Computed properties of Ga7Al (Fm-3m)

This crystal was modelled from In7Al (Fm-3m) by replacing In by Ga.

The geometry is from r2SCAN (our DFT code, 500 eV cutoff) under symmetry constraints. Values from PBEsol (our DFT code), the machine-learned potential PET-MAD-S 1.6 and LAK (VASP) follow a separate relaxation.

Computing times, on virtual CPUs of a shared AMD EPYC server
Method | k-points | One run
r2SCAN (our DFT code) | 7×7×7 | 18 s on 1 CPU
r2SCAN (VASP) | 7×7×7 | not given
PBEsol (our DFT code) | 7×7×7 | 11 s on 1 CPU
LAK (VASP) | 7×7×7 | not given
r2SCAN-L (VASP) | 7×7×7 | not given
HSE06 (our DFT code) | 6×6×6 | 60 s on 4 CPUs
PET-MAD-S 1.6 | n/a | under 1 s on 1 CPU
One run is the wall time to compute the 8-atom cell from scratch, at fixed geometry with those k-points, plus any analysis of its bands, orbitals and charges, which differs between methods.

The density of states is a broadened average over interpolated bands, and can be 20% or more from the value at the Fermi level itself.

The crystal is cubic (Fm-3m). Its primitive cell in POSCAR format:
Ga7Al
1.0
0 4.1258 4.1258
4.1258 0 4.1258
4.1258 4.1258 0
Al Ga
1 7
Direct
0.5 0.5 0.5
0 0 0
0.5 0 0
0.5 0 0.5
0 0.5 0.5
0 0.5 0
0.5 0.5 0
0 0 0.5

Property | r2SCAN | PBEsol | PET-MAD-S 1.6 | LAK
Formation energy (eV/atom) | 0.135 | 0.022 | 0.129 | 0.194
Volume per atom (Å³) | 17.56 | 17.49 | 17.34 | 18.05
Bulk modulus (GPa) | n/a | n/a | 53 | n/a
Density of states at E_F (states/eV per atom) | 0.38 | 0.40 | n/a | 0.38

It has no band gap in r2SCAN, and the states at the Fermi level are mainly Ga p and Ga s. It has none in HSE06 either.

At 0 K, PET-MAD-S 1.6 finds a vibration that is very soft or unstable. In r2SCAN it is unstable against its elements.